Relaxed structures: LaCuO3

A uniaxial stress strained LaCuO3 along [0001]. Positive strain is tensile. The atoms and the rest of the lattice relaxed, so that the only stress is the imposed one.

LaCuO3 (R-3c), -1% uniaxial strain along [0001], relaxed in r2SCAN (VASP):
{"group": "R-3c", "cell": {"a": 5.511, "c": 13.039}, "sites": [["Cu", "6b", 0, 0, 0], ["La", "6a", 0, 0, 0.25], ["O", "18e", 0, 0.4485, 0.75]]}

LaCuO3 (R-3c), -1% uniaxial strain along [0001], relaxed in PBEsol (VASP):
{"group": "R-3c", "cell": {"a": 5.495, "c": 12.917}, "sites": [["Cu", "6b", 0, 0, 0], ["La", "6a", 0, 0, 0.25], ["O", "18e", 0, 0.4452, 0.75]]}

LaCuO3 (R-3c), -2% uniaxial strain along [0001], relaxed in r2SCAN (VASP):
{"group": "R-3c", "cell": {"a": 5.53, "c": 12.908}, "sites": [["Cu", "6b", 0, 0, 0], ["La", "6a", 0, 0, 0.25], ["O", "18e", 0, 0.4469, 0.75]]}

LaCuO3 (R-3c), -2% uniaxial strain along [0001], relaxed in PBEsol (VASP):
{"group": "R-3c", "cell": {"a": 5.515, "c": 12.786}, "sites": [["Cu", "6b", 0, 0, 0], ["La", "6a", 0, 0, 0.25], ["O", "18e", 0, 0.4432, 0.75]]}

LaCuO3 (R-3c), -3% uniaxial strain along [0001], relaxed in r2SCAN (VASP):
{"group": "R-3c", "cell": {"a": 5.549, "c": 12.776}, "sites": [["Cu", "6b", 0, 0, 0], ["La", "6a", 0, 0, 0.25], ["O", "18e", 0, 0.4454, 0.75]]}

LaCuO3 (R-3c), -3% uniaxial strain along [0001], relaxed in PBEsol (VASP):
{"group": "R-3c", "cell": {"a": 5.534, "c": 12.656}, "sites": [["Cu", "6b", 0, 0, 0], ["La", "6a", 0, 0, 0.25], ["O", "18e", 0, 0.4418, 0.75]]}

LaCuO3 (R-3c), -3% uniaxial strain along [0001], relaxed in BEEF-vdW (VASP):
{"group": "R-3c", "cell": {"a": 5.66, "c": 12.887}, "sites": [["Cu", "6b", 0, 0, 0], ["La", "6a", 0, 0, 0.25], ["O", "18e", 0, 0.4339, 0.75]]}

LaCuO3 (R-3c), -3% uniaxial strain along [0001], other dimensions held, relaxed in r2SCAN (VASP):
{"group": "R-3c", "cell": {"a": 5.493, "c": 12.776}, "sites": [["Cu", "6b", 0, 0, 0], ["La", "6a", 0, 0, 0.25], ["O", "18e", 0, 0.4491, 0.75]]}

LaCuO3 (R-3c), -3% uniaxial strain along [0001], other dimensions held, relaxed in PBEsol (VASP):
{"group": "R-3c", "cell": {"a": 5.476, "c": 12.656}, "sites": [["Cu", "6b", 0, 0, 0], ["La", "6a", 0, 0, 0.25], ["O", "18e", 0, 0.4459, 0.75]]}
